Relaxed structures: BaAl2P2

Films of BaAl2P2 with (11-20) faces were cut to different thicknesses. Each has the bulk's composition, and bare surfaces. Indices refer to the conventional cell of the ordered crystal (P63/mmc). The in-plane lattice was held at the bulk's, and all atoms relaxed.

BaAl2P2 (P63/mmc), relaxed in BLYP (SIESTA):
{"group": "P6_3/mmc", "cell": {"a": 4.08, "c": 18.21}, "sites": [["Al", "4f", "1/3", "2/3", 0.1779], ["Ba", "2a", 0, 0, 0], ["P", "4f", "1/3", "2/3", 0.6251]]}

The (11-20) surface of BaAl2P2 (P63/mmc), 4.0 Å film, relaxed in PBE (GPAW):
20
Lattice="17.9456 0 0 0 6.8974 0 0 0 14.9863" pbc="T T F"
Ba 0 3.449 6.114
Ba 8.973 3.449 6.114
P 1.933 1.037 6.633
P 7.039 1.037 6.633
P 10.906 5.861 6.633
P 16.012 5.861 6.633
Al 12.175 0.768 7.331
Al 14.743 0.768 7.331
Al 3.202 6.13 7.331
Al 5.77 6.13 7.331
Al 3.202 2.681 7.655
Al 5.77 2.681 7.655
Al 12.175 4.216 7.655
Al 14.743 4.216 7.655
P 10.906 2.412 8.353
P 16.012 2.412 8.353
P 1.933 4.485 8.353
P 7.039 4.485 8.353
Ba 0 0 8.872
Ba 8.973 0 8.872

The (11-20) surface of BaAl2P2 (P63/mmc), 4.0 Å film, relaxed in BLYP (SIESTA):
20
Lattice="18.2097 0 0 0 7.0667 0 0 0 14.9863" pbc="T T F"
Ba 0 3.533 6.122
Ba 9.105 3.533 6.122
P 1.975 1.111 6.653
P 7.13 1.111 6.653
P 11.08 5.956 6.653
P 16.234 5.956 6.653
Al 12.359 0.75 7.294
Al 14.956 0.75 7.294
Al 3.254 6.317 7.294
Al 5.851 6.317 7.294
Al 3.254 2.783 7.692
Al 5.851 2.783 7.692
Al 12.359 4.283 7.692
Al 14.956 4.283 7.692
P 11.08 2.422 8.333
P 16.234 2.422 8.333
P 1.975 4.645 8.333
P 7.13 4.645 8.333
Ba 0 0 8.864
Ba 9.105 0 8.864

The (11-20) surface of BaAl2P2 (P63/mmc), 6.0 Å film, relaxed in PBE (GPAW):
30
Lattice="17.9456 0 0 0 6.8974 0 0 0 16.9726" pbc="T T F"
Ba 0 3.449 6.116
Ba 8.973 3.449 6.116
P 2.167 1.237 6.416
P 6.806 1.237 6.416
P 11.139 5.66 6.416
P 15.779 5.66 6.416
Al 12.226 0.732 7.064
Al 14.692 0.732 7.064
Al 3.254 6.165 7.064
Al 5.719 6.165 7.064
Ba 0 0 8.486
Ba 8.973 0 8.486
Al 2.711 2.162 8.486
Al 6.262 2.162 8.486
P 11.072 2.383 8.486
P 15.846 2.383 8.486
P 2.1 4.514 8.486
P 6.873 4.514 8.486
Al 11.684 4.735 8.486
Al 15.234 4.735 8.486
Al 12.226 0.732 9.909
Al 14.692 0.732 9.909
Al 3.254 6.165 9.909
Al 5.719 6.165 9.909
P 2.167 1.237 10.557
P 6.806 1.237 10.557
P 11.139 5.66 10.557
P 15.779 5.66 10.557
Ba 0 3.449 10.857
Ba 8.973 3.449 10.857

The (11-20) surface of BaAl2P2 (P63/mmc), 6.0 Å film, relaxed in BLYP (SIESTA):
30
Lattice="18.2097 0 0 0 7.0667 0 0 0 16.9726" pbc="T T F"
Ba 0 3.533 6.076
Ba 9.105 3.533 6.076
P 2.218 1.295 6.398
P 6.887 1.295 6.398
P 11.322 5.772 6.398
P 15.992 5.772 6.398
Al 12.405 0.757 7.001
Al 14.909 0.757 7.001
Al 3.301 6.31 7.001
Al 5.804 6.31 7.001
Ba 0 0 8.486
Ba 9.105 0 8.486
Al 2.658 2.299 8.486
Al 6.447 2.299 8.486
P 11.203 2.396 8.486
P 16.112 2.396 8.486
P 2.098 4.671 8.486
P 7.007 4.671 8.486
Al 11.763 4.768 8.486
Al 15.552 4.768 8.486
Al 12.405 0.757 9.972
Al 14.909 0.757 9.972
Al 3.301 6.31 9.972
Al 5.804 6.31 9.972
P 2.218 1.295 10.575
P 6.887 1.295 10.575
P 11.322 5.772 10.575
P 15.992 5.772 10.575
Ba 0 3.533 10.896
Ba 9.105 3.533 10.896

The (11-20) surface of BaAl2P2 (P63/mmc), 7.9 Å film, relaxed in PBE (GPAW):
40
Lattice="17.9456 0 0 0 6.8974 0 0 0 18.9589" pbc="T T F"
Ba 0 3.449 6.143
Ba 8.973 3.449 6.143
P 2.146 1.248 6.521
P 6.827 1.248 6.521
P 11.119 5.649 6.521
P 15.8 5.649 6.521
Al 12.213 0.628 7.261
Al 14.706 0.628 7.261
Al 3.24 6.269 7.261
Al 5.733 6.269 7.261
Ba 0 0 8.426
Ba 8.973 0 8.426
P 11.105 2.363 8.41
P 15.814 2.363 8.41
P 2.132 4.534 8.41
P 6.841 4.534 8.41
Al 3.153 2.275 8.451
Al 5.82 2.275 8.451
Al 12.126 4.622 8.451
Al 14.793 4.622 8.451
P 2.132 1.086 10.549
P 6.841 1.086 10.549
Al 12.126 1.174 10.508
Al 14.793 1.174 10.508
Ba 0 3.449 10.533
Ba 8.973 3.449 10.533
Al 3.153 5.724 10.508
Al 5.82 5.724 10.508
P 11.105 5.812 10.549
P 15.814 5.812 10.549
Al 3.24 2.821 11.698
Al 5.733 2.821 11.698
Al 12.213 4.077 11.698
Al 14.706 4.077 11.698
P 11.119 2.201 12.437
P 15.8 2.201 12.437
P 2.146 4.697 12.437
P 6.827 4.697 12.437
Ba 0 0 12.815
Ba 8.973 0 12.815

The (11-20) surface of BaAl2P2 (P63/mmc), 7.9 Å film, relaxed in BLYP (SIESTA):
40
Lattice="18.2097 0 0 0 7.0667 0 0 0 18.9589" pbc="T T F"
Ba 0 3.533 6.109
Ba 9.105 3.533 6.109
P 2.148 1.27 6.452
P 6.956 1.27 6.452
P 11.253 5.797 6.452
P 16.061 5.797 6.452
Al 12.378 0.69 7.049
Al 14.937 0.69 7.049
Al 3.273 6.377 7.049
Al 5.832 6.377 7.049
Al 3.221 2.395 8.345
Al 5.884 2.395 8.345
Al 12.325 4.672 8.345
Al 14.989 4.672 8.345
Ba 0 0 8.42
Ba 9.105 0 8.42
P 11.287 2.378 8.361
P 16.027 2.378 8.361
P 2.183 4.689 8.361
P 6.922 4.689 8.361
Ba 0 3.533 10.539
Ba 9.105 3.533 10.539
Al 12.325 1.138 10.614
Al 14.989 1.138 10.614
P 2.183 1.156 10.598
P 6.922 1.156 10.598
Al 3.221 5.928 10.614
Al 5.884 5.928 10.614
P 11.287 5.911 10.598
P 16.027 5.911 10.598
Al 3.273 2.844 11.91
Al 5.832 2.844 11.91
Al 12.378 4.223 11.91
Al 14.937 4.223 11.91
P 11.253 2.264 12.507
P 16.061 2.264 12.507
P 2.148 4.803 12.507
P 6.956 4.803 12.507
Ba 0 0 12.85
Ba 9.105 0 12.85
